Computed properties of Ti2NbVO8 (P2/m)

The starting structure is that of VO2 (P4_2/mnm), with 1/2 of the V replaced by Ti and 1/4 of the V replaced by Nb in one ordered arrangement.

How was it computed?
PBEsol: plane-wave DFT (VASP), gave the structure
MACE-MPA-0: machine-learned potential, relaxed for itself
rMS-RPBEl: meta-GGA DFT (VASP), at the PBEsol geometry

Computing times, on virtual CPUs of a shared Intel Xeon server
Method | k-points | One run
PBEsol (VASP) | 7×10×3 | not given
rMS-RPBEl (VASP) | 7×10×3 | not given
r2SCAN (VASP) | 7×10×3 | not given
HSE06 (VASP) | 4×6×2 | not given
MACE-MPA-0 | n/a | under 1 s on 1 CPU
PBEsol+DMFT (w2dynamics) | 12×8×4 | 8 min on 16 CPUs
One run is the wall time to compute the 12-atom cell from scratch, at fixed geometry with those k-points, plus any analysis of its bands, orbitals and charges, which differs between methods. DMFT's k-points and times are for primitive cells, which can have fewer atoms, and one run covers its bands and all the iterations of its loop.

PBEsol often misses the gap of magnetic compounds like this one. rMS-RPBEl is a regularised meta-GGA “made simple”, meant for molecules on metals. The density of states is a broadened average over interpolated bands, and can be 20% or more from the value at the Fermi level itself. The spins were started parallel, and another order may lie lower.

What does the calculation predict?
Property | Method and value
Formation energy (eV/atom) | PBEsol gives −2.868
Spin moment per atom (μB) | PBEsol gives 0.16, rMS-RPBEl gives 0.16
Volume per atom (Å³) | PBEsol gives 10.63, MACE-MPA-0 gives 11.29
Bulk modulus (GPa) | MACE-MPA-0 gives 158
Density of states within 0.4 eV of E_F (states/eV per atom) | PBEsol gives 0.36, rMS-RPBEl gives 0.21

It has no band gap in PBEsol. r2SCAN in the program VASP disagrees on the band gap, giving 0.44 eV. Dynamical mean-field theory (PBEsol+DMFT in w2dynamics; U = 5.8 eV and J = 0.64 eV on V d; a static U of 8 eV on O p) describes the paramagnet at 600 K. Such results depend on U and J, and a gap is typically 0.6 eV off. The paramagnet is an insulator, whose states are 79% V d just below the gap and 26% just above. It has a gap of about 0.7 eV and unscreened d moments of up to 1.9 μB.

What is known of its stability?
At 0 K, MACE-MPA-0 finds it unstable, with imaginary vibration at the zone centre (down to 86i cm⁻¹).

Where are the atoms?
The crystal is monoclinic (P2/m). Its primitive cell in POSCAR format:
Ti2NbVO8
1.0
4.6212 0 -0.0349
0 2.9673 0
-0.0696 0 9.3068
O Ti V Nb
8 2 1 1
Direct
0.3033 0 0.152
0.6996 0 0.3452
0.8011 0.5 0.0956
0.2017 0.5 0.4023
0.3004 0 0.6548
0.6967 0 0.848
0.7983 0.5 0.5977
0.1989 0.5 0.9044
0.5106 0.5 0.2334
0.4894 0.5 0.7666
0 0 0
0 0 0.5